Relaxed structures: MoGeSi

In MoGeSi, every Si atom was replaced by Ni, Hf or Pt. Each began in the structure of MoGeSi, and the atoms and the lattice relaxed within its symmetry.

MoGeNi (I4mm), held on the lattice of MoGeSi, relaxed in PBEsol (GPAW):
{"group": "I4mm", "cell": {"a": 3.246, "c": 8.011}, "sites": [["Ge", "2a", 0, 0, 0.3285], ["Mo", "2a", 0, 0, 0.0026], ["Ni", "2a", 0, 0, 0.6688]]}
